Computed properties of Ir3ZnGa2 (P4/mmm)

The starting structure is a calculated one from the Alexandria database (agm003437862).

We optimised the atoms and lattice with plane-wave r2SCAN in our DFT code, keeping the symmetry. For comparison we relaxed it with PBEsol (our DFT code) and the machine-learned potential PET-MAD-S 1.6.

Computing times, on virtual CPUs of a shared AMD EPYC server
Method | k-points | One run
r2SCAN (our DFT code) | 12×12×4 | 43 s on 1 CPU
r2SCAN (VASP) | 12×12×4 | not given
PBEsol (our DFT code) | 12×12×4 | 28 s on 1 CPU
r2SCAN+SOC (our DFT code) | 12×12×4 | 54 s on 2 CPUs
TM (VASP) | 12×12×4 | not given
HSE06 (our DFT code) | 11×11×4 | 36 s on 6 CPUs
PET-MAD-S 1.6 | n/a | under 1 s on 1 CPU
One run is the wall time to compute the 6-atom cell from scratch, at fixed geometry with those k-points, plus any analysis of its bands, orbitals and charges, which differs between methods.

The density of states is a broadened average over interpolated bands, and can be 20% or more from the value at the Fermi level itself.

The crystal is tetragonal (P4/mmm). Its primitive cell in POSCAR format:
Ir3ZnGa2
1.0
3.015 0 0
0 3.015 0
0 0 9.0359
Zn Ga Ir
1 2 3
Direct
0.5 0.5 0.5
0.5 0.5 0.171
0.5 0.5 0.829
0 0 0
0 0 0.3297
0 0 0.6703

At 0 K, PBEsol finds no imaginary vibration at the zone centre.

Property | r2SCAN | PBEsol | PET-MAD-S 1.6
Formation energy (eV/atom) | −0.421 | −0.368 | −0.410
Volume per atom (Å³) | 13.69 | 13.58 | 13.66
Bulk modulus (GPa) | n/a | 244 | 214
Density of states at E_F (states/eV per atom) | 0.17 | 0.19 | n/a
Shear modulus (GPa) | n/a | 102 | 98
Debye temperature from elasticity (K) | n/a | 353 | 346
Highest phonon at Γ (cm⁻¹) | n/a | 257 | 258

It has no band gap in r2SCAN, and the states at the Fermi level are mainly Ir d. It has none in HSE06 either.